Relaxed structures: InAl3P3As

Biaxial strain was applied to InAl3P3As in the (001) plane. Positive strain is tensile. Indices refer to the conventional cell of the ordered crystal (Pmm2). On the tetragonal axes of the simpler crystal in which Al and In aren't told apart, (001) is of the type {001}. The atoms and the rest of the lattice relaxed, so that the only stress is the imposed one.

InAl3P3As (Pmm2), relaxed in r2SCAN+D3(BJ) (our DFT code):
{"group": "Pmm2", "cell": {"a": 3.964, "b": 3.964, "c": 11.22}, "sites": [["Al", "1a", 0, 0, 0.9937], ["Al", "1d", 0.5, 0.5, 0.247], ["Al", "1d", 0.5, 0.5, 0.7571], ["As", "1c", 0.5, 0, 0.1203], ["In", "1a", 0, 0, 0.5023], ["P", "1b", 0, 0.5, 0.3632], ["P", "1b", 0, 0.5, 0.8753], ["P", "1c", 0.5, 0, 0.6411]]}

InAl3P3As (Pmm2), relaxed in TM (VASP):
{"group": "Pmm2", "cell": {"a": 3.961, "b": 3.962, "c": 11.218}, "sites": [["Al", "1a", 0, 0, 0.007], ["Al", "1d", 0.5, 0.5, 0.2427], ["Al", "1d", 0.5, 0.5, 0.753], ["As", "1b", 0, 0.5, 0.88], ["In", "1a", 0, 0, 0.4972], ["P", "1b", 0, 0.5, 0.3581], ["P", "1c", 0.5, 0, 0.125], ["P", "1c", 0.5, 0, 0.637]]}

InAl3P3As (Pmm2), -0.75% biaxial strain in the (001) plane, relaxed in r2SCAN (our DFT code):
{"group": "Pmm2", "cell": {"a": 3.951, "b": 3.951, "c": 11.355}, "sites": [["Al", "1a", 0, 0, 0.9938], ["Al", "1d", 0.5, 0.5, 0.247], ["Al", "1d", 0.5, 0.5, 0.757], ["As", "1c", 0.5, 0, 0.1204], ["In", "1a", 0, 0, 0.5022], ["P", "1b", 0, 0.5, 0.3634], ["P", "1b", 0, 0.5, 0.8754], ["P", "1c", 0.5, 0, 0.6408]]}

InAl3P3As (Pmm2), -0.75% biaxial strain in the (001) plane, relaxed in PBEsol (our DFT code):
{"group": "Pmm2", "cell": {"a": 3.945, "b": 3.945, "c": 11.319}, "sites": [["Al", "1a", 0, 0, 0.9935], ["Al", "1d", 0.5, 0.5, 0.2476], ["Al", "1d", 0.5, 0.5, 0.7566], ["As", "1c", 0.5, 0, 0.1206], ["In", "1a", 0, 0, 0.5023], ["P", "1b", 0, 0.5, 0.3641], ["P", "1b", 0, 0.5, 0.875], ["P", "1c", 0.5, 0, 0.6404]]}

InAl3P3As (Pmm2), -0.75% biaxial strain in the (001) plane, relaxed in TM (VASP):
{"group": "Pmm2", "cell": {"a": 3.931, "b": 3.932, "c": 11.312}, "sites": [["Al", "1a", 0, 0, 0.0068], ["Al", "1d", 0.5, 0.5, 0.2428], ["Al", "1d", 0.5, 0.5, 0.7529], ["As", "1b", 0, 0.5, 0.8799], ["In", "1a", 0, 0, 0.4974], ["P", "1b", 0, 0.5, 0.3583], ["P", "1c", 0.5, 0, 0.1249], ["P", "1c", 0.5, 0, 0.637]]}

InAl3P3As (Pmm2), -0.75% biaxial strain in the (001) plane, relaxed in LDA (CP2K):
{"group": "Pmm2", "cell": {"a": 3.916, "b": 3.916, "c": 11.238}, "sites": [["Al", "1a", 0, 0, 0.9936], ["Al", "1d", 0.5, 0.5, 0.2475], ["Al", "1d", 0.5, 0.5, 0.7566], ["As", "1c", 0.5, 0, 0.1206], ["In", "1a", 0, 0, 0.5023], ["P", "1b", 0, 0.5, 0.3637], ["P", "1b", 0, 0.5, 0.875], ["P", "1c", 0.5, 0, 0.6407]]}

InAl3P3As (Pmm2), +0.75% biaxial strain in the (001) plane, relaxed in r2SCAN (our DFT code):
{"group": "Pmm2", "cell": {"a": 4.01, "b": 4.01, "c": 11.184}, "sites": [["Al", "1a", 0, 0, 0.9937], ["Al", "1d", 0.5, 0.5, 0.247], ["Al", "1d", 0.5, 0.5, 0.7571], ["As", "1c", 0.5, 0, 0.1203], ["In", "1a", 0, 0, 0.5023], ["P", "1b", 0, 0.5, 0.3632], ["P", "1b", 0, 0.5, 0.8753], ["P", "1c", 0.5, 0, 0.6411]]}

InAl3P3As (Pmm2), +0.75% biaxial strain in the (001) plane, relaxed in PBEsol (our DFT code):
{"group": "Pmm2", "cell": {"a": 4.005, "b": 4.005, "c": 11.138}, "sites": [["Al", "1a", 0, 0, 0.9933], ["Al", "1d", 0.5, 0.5, 0.2475], ["Al", "1d", 0.5, 0.5, 0.7567], ["As", "1c", 0.5, 0, 0.1205], ["In", "1a", 0, 0, 0.5025], ["P", "1b", 0, 0.5, 0.3639], ["P", "1b", 0, 0.5, 0.8749], ["P", "1c", 0.5, 0, 0.6407]]}

InAl3P3As (Pmm2), +0.75% biaxial strain in the (001) plane, relaxed in TM (VASP):
{"group": "Pmm2", "cell": {"a": 3.991, "b": 3.992, "c": 11.122}, "sites": [["Al", "1a", 0, 0, 0.007], ["Al", "1d", 0.5, 0.5, 0.2427], ["Al", "1d", 0.5, 0.5, 0.753], ["As", "1b", 0, 0.5, 0.88], ["In", "1a", 0, 0, 0.4972], ["P", "1b", 0, 0.5, 0.358], ["P", "1c", 0.5, 0, 0.125], ["P", "1c", 0.5, 0, 0.6371]]}

InAl3P3As (Pmm2), +0.75% biaxial strain in the (001) plane, relaxed in LDA (CP2K):
{"group": "Pmm2", "cell": {"a": 3.975, "b": 3.976, "c": 11.064}, "sites": [["Al", "1a", 0, 0, 0.9934], ["Al", "1d", 0.5, 0.5, 0.2475], ["Al", "1d", 0.5, 0.5, 0.7567], ["As", "1c", 0.5, 0, 0.1205], ["In", "1a", 0, 0, 0.5024], ["P", "1b", 0, 0.5, 0.3636], ["P", "1b", 0, 0.5, 0.8749], ["P", "1c", 0.5, 0, 0.641]]}

InAl3P3As (Pmm2), +1.5% biaxial strain in the (001) plane, relaxed in r2SCAN (our DFT code):
{"group": "Pmm2", "cell": {"a": 4.04, "b": 4.04, "c": 11.097}, "sites": [["Al", "1a", 0, 0, 0.9936], ["Al", "1d", 0.5, 0.5, 0.247], ["Al", "1d", 0.5, 0.5, 0.7571], ["As", "1c", 0.5, 0, 0.1203], ["In", "1a", 0, 0, 0.5024], ["P", "1b", 0, 0.5, 0.3632], ["P", "1b", 0, 0.5, 0.8752], ["P", "1c", 0.5, 0, 0.6413]]}

InAl3P3As (Pmm2), +1.5% biaxial strain in the (001) plane, relaxed in PBEsol (our DFT code):
{"group": "Pmm2", "cell": {"a": 4.034, "b": 4.035, "c": 11.045}, "sites": [["Al", "1a", 0, 0, 0.9932], ["Al", "1d", 0.5, 0.5, 0.2475], ["Al", "1d", 0.5, 0.5, 0.7568], ["As", "1c", 0.5, 0, 0.1204], ["In", "1a", 0, 0, 0.5025], ["P", "1b", 0, 0.5, 0.3638], ["P", "1b", 0, 0.5, 0.8748], ["P", "1c", 0.5, 0, 0.6409]]}

InAl3P3As (Pmm2), +1.5% biaxial strain in the (001) plane, relaxed in r2SCAN+D3(BJ) (our DFT code):
{"group": "Pmm2", "cell": {"a": 4.023, "b": 4.023, "c": 11.043}, "sites": [["Al", "1a", 0, 0, 0.9935], ["Al", "1d", 0.5, 0.5, 0.2469], ["Al", "1d", 0.5, 0.5, 0.7572], ["As", "1c", 0.5, 0, 0.1202], ["In", "1a", 0, 0, 0.5024], ["P", "1b", 0, 0.5, 0.3631], ["P", "1b", 0, 0.5, 0.8752], ["P", "1c", 0.5, 0, 0.6414]]}

InAl3P3As (Pmm2), +1.5% biaxial strain in the (001) plane, relaxed in TM (VASP):
{"group": "Pmm2", "cell": {"a": 4.02, "b": 4.022, "c": 11.025}, "sites": [["Al", "1a", 0, 0, 0.007], ["Al", "1d", 0.5, 0.5, 0.2425], ["Al", "1d", 0.5, 0.5, 0.753], ["As", "1b", 0, 0.5, 0.88], ["In", "1a", 0, 0, 0.4974], ["P", "1b", 0, 0.5, 0.3578], ["P", "1c", 0.5, 0, 0.125], ["P", "1c", 0.5, 0, 0.6373]]}

InAl3P3As (Pmm2), +1.5% biaxial strain in the (001) plane, relaxed in LDA (CP2K):
{"group": "Pmm2", "cell": {"a": 4.005, "b": 4.005, "c": 10.974}, "sites": [["Al", "1a", 0, 0, 0.9933], ["Al", "1d", 0.5, 0.5, 0.2474], ["Al", "1d", 0.5, 0.5, 0.7567], ["As", "1c", 0.5, 0, 0.1205], ["In", "1a", 0, 0, 0.5025], ["P", "1b", 0, 0.5, 0.3636], ["P", "1b", 0, 0.5, 0.8748], ["P", "1c", 0.5, 0, 0.6411]]}

InAl3P3As (Pmm2), +1.5% biaxial strain in the (001) plane, other dimensions held, relaxed in r2SCAN (our DFT code):
{"group": "Pmm2", "cell": {"a": 4.04, "b": 4.04, "c": 11.27}, "sites": [["Al", "1a", 0, 0, 0.9937], ["Al", "1d", 0.5, 0.5, 0.247], ["Al", "1d", 0.5, 0.5, 0.757], ["As", "1c", 0.5, 0, 0.1204], ["In", "1a", 0, 0, 0.5023], ["P", "1b", 0, 0.5, 0.3634], ["P", "1b", 0, 0.5, 0.8752], ["P", "1c", 0.5, 0, 0.641]]}

InAl3P3As (Pmm2), +1.5% biaxial strain in the (001) plane, other dimensions held, relaxed in PBEsol (our DFT code):
{"group": "Pmm2", "cell": {"a": 4.034, "b": 4.035, "c": 11.229}, "sites": [["Al", "1a", 0, 0, 0.9933], ["Al", "1d", 0.5, 0.5, 0.2476], ["Al", "1d", 0.5, 0.5, 0.7566], ["As", "1c", 0.5, 0, 0.1205], ["In", "1a", 0, 0, 0.5024], ["P", "1b", 0, 0.5, 0.3641], ["P", "1b", 0, 0.5, 0.8748], ["P", "1c", 0.5, 0, 0.6406]]}

InAl3P3As (Pmm2), +1.5% biaxial strain in the (001) plane, other dimensions held, relaxed in TM (VASP):
{"group": "Pmm2", "cell": {"a": 4.02, "b": 4.022, "c": 11.218}, "sites": [["Al", "1a", 0, 0, 0.007], ["Al", "1d", 0.5, 0.5, 0.2427], ["Al", "1d", 0.5, 0.5, 0.7529], ["As", "1b", 0, 0.5, 0.88], ["In", "1a", 0, 0, 0.4973], ["P", "1b", 0, 0.5, 0.3581], ["P", "1c", 0.5, 0, 0.125], ["P", "1c", 0.5, 0, 0.637]]}

InAl3P3As (Pmm2), +1.5% biaxial strain in the (001) plane, other dimensions held, relaxed in LDA (CP2K):
{"group": "Pmm2", "cell": {"a": 4.005, "b": 4.005, "c": 11.152}, "sites": [["Al", "1a", 0, 0, 0.9935], ["Al", "1d", 0.5, 0.5, 0.2475], ["Al", "1d", 0.5, 0.5, 0.7566], ["As", "1c", 0.5, 0, 0.1206], ["In", "1a", 0, 0, 0.5024], ["P", "1b", 0, 0.5, 0.3638], ["P", "1b", 0, 0.5, 0.8748], ["P", "1c", 0.5, 0, 0.6408]]}
